Trigonal Pb6MgSe7 from first principles

Pb6MgSe7 was built from Pb6ZnTe7 (R-3m; itself made from PbTe by substitution) by replacing Te by Se, then replacing Zn by Mg.

How was it computed?
The DFT code relaxed the cell in PBEsol, with the DFT code's soft PAW datasets, plane waves to 420 eV, Gaussian smearing of 0.02 eV. That geometry also served for r2SCAN. A copy was also relaxed with the machine-learned potential MACE-MPA-0.

Computing times, on virtual CPUs of a shared Intel Xeon (Granite Rapids) server
Method | k-points | One run
PBEsol | 6×6×6 | 3.8 min on 1 CPU
r2SCAN | 6×6×6 | 3.6 min on 1 CPU
MACE-MPA-0 | n/a | under 1 s on 1 CPU
One run is the wall time to compute the 14-atom cell from scratch, at fixed geometry with those k-points, plus any analysis of its bands, orbitals and charges, which differs between methods.

Spin-orbit coupling is left out of the properties listed below, though the crystal holds Pb.

Where are the atoms?
The crystal is trigonal (R-3m). Its primitive cell in POSCAR format:
Pb6MgSe7
1.0
0 4.2481 0
0 2.124 3.679
24.4074 -2.124 -1.2263
Mg Se Pb
1 7 6
Direct
0.5 0.5 0.5
0 0 0
0.2844 0.2844 0.8533
0.5689 0.5689 0.7066
0.8525 0.8525 0.5576
0.1475 0.1475 0.4424
0.4311 0.4311 0.2934
0.7156 0.7156 0.1467
0.6422 0.6422 0.9266
0.9266 0.9266 0.7798
0.2111 0.2111 0.6334
0.7889 0.7889 0.3666
0.0734 0.0734 0.2202
0.3578 0.3578 0.0734

What does the calculation predict?
Method | Band gap (eV) | Formation energy (eV/atom) | Volume per atom (Å³) | Bulk modulus (GPa)
PBEsol | 0.12 | −0.625 | 27.25 | n/a
MACE-MPA-0 | n/a | −0.649 | 28.81 | 46
r2SCAN | 0.48 | n/a | n/a | n/a

The tight-binding model GFN1-xTB disagrees on the bulk modulus, giving 87 GPa.

What is known of its stability?
At 0 K, MACE-MPA-0 finds no imaginary vibration in a supercell of 56 atoms.